Computed properties of Co3In2Ge2 (Immm)

Co3In2Ge2 was modelled from Co3Ga2Ge2 (Immm) by replacing Ga by In.

How was it computed?
Structure relaxed by r2SCAN in our DFT code. Relaxed separately: the hybrid HSE06 (our DFT code), PBEsol (our DFT code) and the machine-learned potential PET-OMat-S.

Computing times, on virtual CPUs of a shared Intel Xeon server
Method | k-points | One run
r2SCAN (our DFT code) | 10×10×10 | 4.1 min on 1 CPU
PBEsol (our DFT code) | 10×10×10 | 2.3 min on 1 CPU
r2SCAN+rVV10 (our DFT code) | 10×10×10 | 2 min on 1 CPU
HLE17 (VASP) | 10×10×10 | not given
HSE06 (our DFT code) | 8×8×8 | 93 s on 8 CPUs
HSE03 (our DFT code) | 8×8×8 | 86 s on 8 CPUs
PET-OMat-S | n/a | under 1 s on 1 CPU
PBEsol+DMFT (w2dynamics) | 10×10×10 | not given
One run is the wall time to compute the 7-atom cell from scratch, at fixed geometry with those k-points, plus any analysis of its bands, orbitals and charges, which differs between methods. DMFT's k-points and times are for primitive cells, which can have fewer atoms, and one run covers its bands and all the iterations of its loop.

A machine-learned potential finds that this structure, once disturbed, distorts and gains at least 37 meV per atom. The properties listed below are for a state with no moment on Co. HSE06 tends to make a metal's bands too wide and its moments too large, so a GGA is often nearer to measurement. The density of states is a broadened average over interpolated bands, and can be 20% or more from the value at the Fermi level itself.

Where are the atoms?
data_Co3In2Ge2
_symmetry_space_group_name_H-M 'Immm'
_symmetry_Int_Tables_number 71
_cell_length_a 3.867
_cell_length_b 4.469
_cell_length_c 12.107
_cell_angle_alpha 90
_cell_angle_beta 90
_cell_angle_gamma 90
loop_
_atom_site_label
_atom_site_fract_x
_atom_site_fract_y
_atom_site_fract_z
Co1 0 0 0
Co2 0 0 0.2312
In1 0 0.5 0.1174
Ge1 0.5 0 0.1229

What does the calculation predict?
Property | Method and value
Formation energy (eV/atom) | r2SCAN gives 0.112, HSE06 gives 0.235, PBEsol gives −0.053, PET-OMat-S gives −0.004
Volume per atom (Å³) | r2SCAN gives 14.95, HSE06 gives 14.75, PBEsol gives 14.78, PET-OMat-S gives 15.55
Density of states at E_F (states/eV per atom) | r2SCAN gives 0.54, HSE06 gives 0.25, PBEsol gives 0.59
Highest phonon at Γ (cm⁻¹) | r2SCAN gives 286, PBEsol gives 289, PET-OMat-S gives 279

It has no band gap in r2SCAN, and the states at the Fermi level are mainly Co d. It has none in HSE06 or HSE03 either. Dynamical mean-field theory (PBEsol+DMFT in w2dynamics; U = 7.3 eV and J = 0.88 eV on Co d) describes the paramagnet at 600 K. Such results depend on U and J. The paramagnet is a Fermi liquid. It has a mass enhancement of 1.5 and no large unscreened d moment.

What is known of its stability?
At 0 K, r2SCAN finds a vibration that is very soft or unstable. In r2SCAN it is unstable against its elements.